Relaxed structures: MnVO4

In MnVO4, a fraction x of the Mn atoms was replaced by In. Every composition used one cell of 12 atoms with 2 of these sites, and the atoms and the lattice relaxed.

MnVO4 (Cmcm), spin-polarized, unstable to distortion according to a learned potential, relaxed in LDA (GPAW):
{"group": "Cmcm", "cell": {"a": 5.472, "b": 8.116, "c": 5.638}, "sites": [["Mn", "4a", 0, 0, 0], ["O", "8f", 0, 0.2277, 0.5233], ["O", "8g", 0.2329, 0.0175, 0.25], ["V", "4c", 0, 0.3544, 0.75]]}

InVO4 (Cmcm), relaxed in LDA (GPAW):
{"group": "Cmcm", "cell": {"a": 5.673, "b": 8.387, "c": 6.546}, "sites": [["In", "4a", 0, 0, 0], ["O", "8f", 0, 0.2492, 0.5451], ["O", "8g", 0.2428, 0.0229, 0.25], ["V", "4c", 0, 0.3613, 0.75]]}
